Relaxed structures: V5WRu4

Films of V5WRu4 were cut with (110) or (101) faces. Each has the bulk's composition, and bare surfaces. Indices refer to the conventional cell of the ordered crystal (P4/mmm). On the cubic axes of the simpler crystal in which Ru and W aren't told apart, (110) is of the type {110} and (101) is of the type {510}. The in-plane lattice was held at the bulk's, and all atoms relaxed.

The (110) surface of V5WRu4 (P4/mmm), 8.5 Å film, relaxed in r2SCAN:
40
Lattice="14.9968 0 0 0 4.2518 0 0 0 19.3432" pbc="T T F"
V 2.965 2.126 6.448
V 12.032 2.126 6.448
W 7.498 0 6.477
V 0 2.126 6.457
V 5.969 2.126 6.496
V 9.028 2.126 6.496
Ru 4.423 0 6.644
Ru 10.574 0 6.644
Ru 1.476 0 6.658
Ru 13.521 0 6.658
V 0 0 8.579
V 2.998 0 8.565
V 6.001 0 8.552
V 8.996 0 8.552
V 11.999 0 8.565
Ru 1.476 2.126 8.609
Ru 4.427 2.126 8.634
W 7.498 2.126 8.582
Ru 10.57 2.126 8.634
Ru 13.521 2.126 8.609
Ru 1.476 0 10.734
Ru 4.427 0 10.709
Ru 10.57 0 10.709
Ru 13.521 0 10.734
W 7.498 0 10.761
V 0 2.126 10.764
V 2.998 2.126 10.778
V 6.001 2.126 10.791
V 8.996 2.126 10.791
V 11.999 2.126 10.778
Ru 1.476 2.126 12.685
Ru 4.423 2.126 12.699
Ru 10.574 2.126 12.699
Ru 13.521 2.126 12.685
V 5.969 0 12.847
V 9.028 0 12.847
V 0 0 12.886
V 2.965 0 12.895
V 12.032 0 12.895
W 7.498 2.126 12.866

The (110) surface of V5WRu4 (P4/mmm), 8.5 Å film, relaxed in PBEsol:
40
Lattice="14.9169 0 0 0 4.2286 0 0 0 19.3432" pbc="T T F"
W 7.458 0 6.479
V 0 2.114 6.486
V 2.943 2.114 6.473
V 5.938 2.114 6.525
V 8.979 2.114 6.525
V 11.974 2.114 6.473
Ru 1.471 0 6.663
Ru 4.406 0 6.654
Ru 10.511 0 6.654
Ru 13.446 0 6.663
V 0 0 8.591
V 2.979 0 8.576
V 5.973 0 8.564
V 8.944 0 8.564
V 11.938 0 8.576
Ru 1.471 2.114 8.612
Ru 4.406 2.114 8.639
W 7.458 2.114 8.59
Ru 10.511 2.114 8.639
Ru 13.446 2.114 8.612
Ru 1.471 0 10.731
Ru 4.406 0 10.704
Ru 10.511 0 10.704
Ru 13.446 0 10.731
W 7.458 0 10.753
V 0 2.114 10.752
V 2.979 2.114 10.768
V 5.973 2.114 10.779
V 8.944 2.114 10.779
V 11.938 2.114 10.768
Ru 1.471 2.114 12.68
Ru 4.406 2.114 12.689
Ru 10.511 2.114 12.689
Ru 13.446 2.114 12.68
V 5.938 0 12.818
V 8.979 0 12.818
V 0 0 12.858
V 2.943 0 12.87
V 11.974 0 12.87
W 7.458 2.114 12.864

The (101) surface of V5WRu4 (P4/mmm), 11.7 Å film, relaxed in r2SCAN:
40
Lattice="15.2952 0 0 0 3.0065 0 0 0 24.1521" pbc="T T F"
V 8.877 0 6.677
Ru 0.972 1.503 6.757
V 12.002 0 7.197
Ru 4.017 1.503 7.232
V 14.511 0 7.598
W 7.077 1.503 7.599
V 2.345 0 8.072
Ru 10.041 1.503 8.196
V 5.321 0 8.754
Ru 12.881 1.503 8.912
V 8.245 0 9.441
Ru 0.532 1.503 9.455
Ru 3.461 1.503 9.986
V 11.123 0 10.053
V 14.12 0 10.589
W 6.476 1.503 10.582
V 1.763 0 11.098
Ru 9.455 1.503 11.239
V 4.708 0 11.731
Ru 12.358 1.503 11.809
Ru 15.278 1.503 12.343
V 7.633 0 12.421
Ru 2.886 1.503 12.913
V 10.578 0 13.054
V 13.516 0 13.563
W 5.865 1.503 13.57
V 1.218 0 14.099
Ru 8.88 1.503 14.167
V 4.096 0 14.711
Ru 11.809 1.503 14.697
Ru 14.755 1.503 15.24
V 7.02 0 15.398
Ru 2.3 1.503 15.956
V 9.995 0 16.08
V 13.125 0 16.554
W 5.264 1.503 16.553
Ru 8.324 1.503 16.92
V 0.339 0 16.955
Ru 11.369 1.503 17.395
V 3.464 0 17.475

The (101) surface of V5WRu4 (P4/mmm), 11.7 Å film, relaxed in PBEsol:
40
Lattice="15.2137 0 0 0 2.9901 0 0 0 24.1521" pbc="T T F"
V 8.807 0 6.708
Ru 0.991 1.495 6.792
V 11.839 0 7.254
Ru 4.016 1.495 7.253
V 14.46 0 7.637
W 7.021 1.495 7.617
V 2.356 0 8.104
Ru 9.972 1.495 8.232
V 5.298 0 8.787
Ru 12.826 1.495 8.902
V 8.2 0 9.466
Ru 0.538 1.495 9.455
Ru 3.449 1.495 9.997
V 11.091 0 10.067
V 14.037 0 10.585
W 6.446 1.495 10.592
V 1.748 0 11.11
Ru 9.412 1.495 11.241
V 4.683 0 11.736
Ru 12.301 1.495 11.817
Ru 15.188 1.495 12.335
V 7.591 0 12.416
Ru 2.863 1.495 12.911
V 10.527 0 13.042
V 13.451 0 13.567
W 5.828 1.495 13.56
V 1.184 0 14.085
Ru 8.826 1.495 14.155
V 4.075 0 14.686
Ru 11.737 1.495 14.697
Ru 14.663 1.495 15.25
V 6.977 0 15.365
Ru 2.303 1.495 15.92
V 9.919 0 16.048
V 13.029 0 16.516
W 5.254 1.495 16.535
V 0.436 0 16.899
Ru 8.258 1.495 16.899
V 3.468 0 17.444
Ru 11.284 1.495 17.36
